Relaxed structures: SrCa2Al

One point defect at a time was put into SrCa2Al: Al vacancy; Sr-on-Ca antisite; Sr vacancy. The perfect cell has 32 atoms. Its lattice was held, and the atoms relaxed.

SrCa2Al (P4/mmm), relaxed in r2SCAN (VASP):
{"group": "P4/mmm", "cell": {"a": 3.835, "c": 10.058}, "sites": [["Al", "1b", 0, 0, 0.5], ["Ca", "2h", 0.5, 0.5, 0.3197], ["Sr", "1a", 0, 0, 0]]}

SrCa2Al (P4/mmm), relaxed in PBEsol (VASP):
{"group": "P4/mmm", "cell": {"a": 3.78, "c": 9.822}, "sites": [["Al", "1b", 0, 0, 0.5], ["Ca", "2h", 0.5, 0.5, 0.3172], ["Sr", "1a", 0, 0, 0]]}

A neutral Al vacancy in SrCa2Al (P4/mmm), 32-atom cell, relaxed in r2SCAN (VASP):
{"group": "I4/mmm", "cell": {"a": 10.846, "c": 20.116}, "sites": [["Al", "2b", 0, 0, 0.5], ["Al", "4c", 0, 0.5, 0], ["Al", "8h", 0.2485, 0.2485, 0.5], ["Ca", "16n", 0, 0.2497, 0.4096], ["Ca", "16n", 0, 0.2515, 0.0899], ["Sr", "4d", 0, 0.5, 0.25], ["Sr", "4e", 0, 0, 0.2527], ["Sr", "8f", 0.25, 0.25, 0.25]]}

A neutral Al vacancy in SrCa2Al (P4/mmm), 32-atom cell, relaxed in PBEsol (VASP):
{"group": "I4/mmm", "cell": {"a": 10.692, "c": 19.644}, "sites": [["Al", "2b", 0, 0, 0.5], ["Al", "4c", 0, 0.5, 0], ["Al", "8h", 0.2472, 0.2472, 0.5], ["Ca", "16n", 0, 0.25, 0.408], ["Ca", "16n", 0, 0.2509, 0.0909], ["Sr", "4d", 0, 0.5, 0.25], ["Sr", "4e", 0, 0, 0.2524], ["Sr", "8f", 0.25, 0.25, 0.25]]}

A neutral Sr-on-Ca antisite in SrCa2Al (P4/mmm), 32-atom cell, relaxed in r2SCAN (VASP):
{"group": "I4mm", "cell": {"a": 10.846, "c": 20.116}, "sites": [["Al", "8d", 0, 0.2646, 0.7515], ["Al", "8d", 0, 0.267, 0.2504], ["Ca", "2a", 0, 0, 0.3363], ["Ca", "2a", 0, 0, 0.6643], ["Ca", "2a", 0, 0, 0.8375], ["Ca", "4b", 0, 0.5, 0.1544], ["Ca", "4b", 0, 0.5, 0.3465], ["Ca", "8c", 0.2475, 0.2475, 0.6601], ["Ca", "8c", 0.2487, 0.2487, 0.3402], ["Sr", "2a", 0, 0, 0.159], ["Sr", "8d", 0, 0.2471, 0.5002], ["Sr", "8d", 0, 0.2506, 0.9979]]}

A neutral Sr-on-Ca antisite in SrCa2Al (P4/mmm), 32-atom cell, relaxed in PBEsol (VASP):
{"group": "I4mm", "cell": {"a": 10.692, "c": 19.644}, "sites": [["Al", "8d", 0, 0.2641, 0.7513], ["Al", "8d", 0, 0.2665, 0.2505], ["Ca", "2a", 0, 0, 0.3373], ["Ca", "2a", 0, 0, 0.663], ["Ca", "2a", 0, 0, 0.8386], ["Ca", "4b", 0, 0.5, 0.153], ["Ca", "4b", 0, 0.5, 0.3479], ["Ca", "8c", 0.2478, 0.2478, 0.6588], ["Ca", "8c", 0.2489, 0.2489, 0.3415], ["Sr", "2a", 0, 0, 0.1578], ["Sr", "8d", 0, 0.2472, 0.5002], ["Sr", "8d", 0, 0.2504, 0.998]]}

A neutral Sr vacancy in SrCa2Al (P4/mmm), 32-atom cell, relaxed in r2SCAN (VASP):
{"group": "I4/mmm", "cell": {"a": 10.846, "c": 20.116}, "sites": [["Al", "4d", 0, 0.5, 0.25], ["Al", "4e", 0, 0, 0.2596], ["Al", "8f", 0.25, 0.25, 0.25], ["Ca", "16n", 0, 0.2476, 0.1657], ["Ca", "16n", 0, 0.2538, 0.345], ["Sr", "2b", 0, 0, 0.5], ["Sr", "4c", 0, 0.5, 0], ["Sr", "8h", 0.2159, 0.2159, 0]]}

A neutral Sr vacancy in SrCa2Al (P4/mmm), 32-atom cell, relaxed in PBEsol (VASP):
{"group": "I4/mmm", "cell": {"a": 10.692, "c": 19.644}, "sites": [["Al", "4d", 0, 0.5, 0.25], ["Al", "4e", 0, 0, 0.2596], ["Al", "8f", 0.25, 0.25, 0.25], ["Ca", "16n", 0, 0.2476, 0.1641], ["Ca", "16n", 0, 0.2537, 0.3461], ["Sr", "2b", 0, 0, 0.5], ["Sr", "4c", 0, 0.5, 0], ["Sr", "8h", 0.2181, 0.2181, 0]]}
